Relaxed structures: CuInO2

In strained CuInO2, one Cu atom in 9 was replaced by Zn or Cd. All runs used one cell of 36 atoms, in which the atoms and the lattice normal to the strained plane relaxed.

CuInO2 (C2/m), under +0.75% of biaxial strain in the (11-20) plane, relaxed in PBEsol:
{"group": "C2/m", "cell": {"a": 5.774, "b": 3.283, "c": 6.107, "beta": 108.37}, "sites": [["Cu", "2a", 0, 0, 0], ["In", "2d", 0, 0.5, 0.5], ["O", "4i", 0.1059, 0, 0.3154]]}

Zn substituting for Cu in CuInO2 (C2/m), under +0.75% of biaxial strain in the (11-20) plane, 1 in 9, relaxed in PBEsol:
{"group": "C2/m", "cell": {"a": 11.751, "b": 9.926, "c": 9.637, "beta": 117.55}, "sites": [["Cu", "4g", 0, 0.3315, 0], ["Cu", "4i", 0.1672, 0.5, 0.3345], ["Cu", "8j", 0.1651, 0.1645, 0.3318], ["In", "2c", 0, 0, 0.5], ["In", "4h", 0, 0.3332, 0.5], ["In", "4i", 0.1627, 0.5, 0.8321], ["In", "8j", 0.1695, 0.168, 0.8315], ["O", "4i", 0.0277, 0.5, 0.3695], ["O", "4i", 0.14, 0, 0.9655], ["O", "4i", 0.1937, 0, 0.7016], ["O", "8j", 0.0251, 0.1664, 0.3667], ["O", "8j", 0.14, 0.3325, 0.965], ["O", "8j", 0.1941, 0.3355, 0.7014], ["Zn", "2a", 0, 0, 0]]}

Cd substituting for Cu in CuInO2 (C2/m), under +0.75% of biaxial strain in the (11-20) plane, 1 in 9, relaxed in PBEsol:
36
Lattice="-5.2062 -2.7357 4.9809 5.1889 2.744 4.9678 -7.9269 5.4798 0.0179" pbc="T T T"
O -2.671 2.132 1.677
Cu -0.951 2.777 1.671
O -5.292 3.322 1.664
O -1.732 -0.566 3.247
Cu -7.931 5.47 3.207
In -10.039 2.732 3.326
In -4.003 2.724 3.323
In 2.062 2.71 3.307
O -3.544 4.878 3.34
Cu -1.799 5.413 3.311
O -6.202 6.019 3.28
Cu -6.122 -0.043 3.418
O -4.395 0.551 3.375
In -2.937 0.042 4.975
O -8.726 2.13 4.985
O 3.309 2.121 4.977
O -2.67 2.185 4.978
Cu -7.002 2.695 4.995
Cu -0.971 2.809 4.954
O -5.29 3.305 4.99
O 0.758 3.334 4.965
O -11.265 3.367 4.992
In -4.901 5.455 4.981
In 1.209 5.471 4.98
Cd -5.415 -2.122 5.321
O -4.399 0.576 6.612
In 1.999 2.692 6.64
O -3.556 4.894 6.634
Cu -1.825 5.468 6.642
O -1.734 -0.558 6.686
In -10.008 2.746 6.651
In -3.972 2.739 6.651
Cu -7.934 5.458 6.7
O -6.212 6.007 6.667
O -2.665 2.133 8.319
O -5.294 3.31 8.296
